Computed properties of AlPS2 (P2/c)

This crystal was derived from AlBiS2 (P2/c) by replacing Bi by P.

Method
PBEsol: plane-wave DFT (VASP), gave the structure
PET-OMAD-S: machine-learned potential, relaxed for itself
r2SCAN: meta-GGA DFT (GPAW), relaxed for itself

Computing times, on virtual CPUs of a shared Intel Xeon server
Method | k-points | One run
PBEsol (VASP) | 5×11×7 | not given
r2SCAN (GPAW) | 5×11×7 | 3 min on 8 CPUs
OFR2 (VASP) | 5×11×7 | not given
HSE06 (VASP) | 4×10×6 | not given
PET-OMAD-S | n/a | under 1 s on 1 CPU
One run is the wall time to compute the 8-atom cell from scratch, at fixed geometry with those k-points, plus any analysis of its bands, orbitals and charges, which differs between methods. HSE06 (VASP) takes its exact exchange from every second k-point along each axis.

A machine-learned potential finds that this structure, once disturbed, distorts and gains at least 267 meV per atom. The formation energy's elemental references include orthorhombic P and the S8 molecule. The density of states is a broadened average over interpolated bands, and can be 20% or more from the value at the Fermi level itself.

Properties
Property | Method and value
Formation energy (eV/atom) | PBEsol gives −0.400, PET-OMAD-S gives −0.398, r2SCAN gives −0.432
Volume per atom (Å³) | PBEsol gives 18.28, PET-OMAD-S gives 18.19, r2SCAN gives 18.77
Density of states at E_F (states/eV per atom) | PBEsol gives 0.21, r2SCAN gives 0.21

It has no band gap in PBEsol, and the states at the Fermi level are mainly P p and S p. It has none in HSE06 either. RPA@r2SCAN in the program VASP has no result, as it didn't converge within the allowed steps.

Stability
At 0 K, PET-OMAD-S finds it unstable, with imaginary vibration at the zone centre (down to 235i cm⁻¹).

Structure
The crystal is monoclinic (P2/c). Its primitive cell in JSON:
{"lattice_angstrom": [[7.678, 0.0, -0.1134], [0.0, 3.3906, 0.0], [-1.4225, 0.0, 5.6391]], "species": ["Al", "Al", "S", "S", "S", "S", "P", "P"], "fractional": [[0.5, 0.7428, 0.25], [0.5, 0.2572, 0.75], [0.3178, 0.2371, 0.3543], [0.6822, 0.7629, 0.6457], [0.6822, 0.2371, 0.1457], [0.3178, 0.7629, 0.8543], [0.0, 0.1547, 0.25], [0.0, 0.8453, 0.75]]}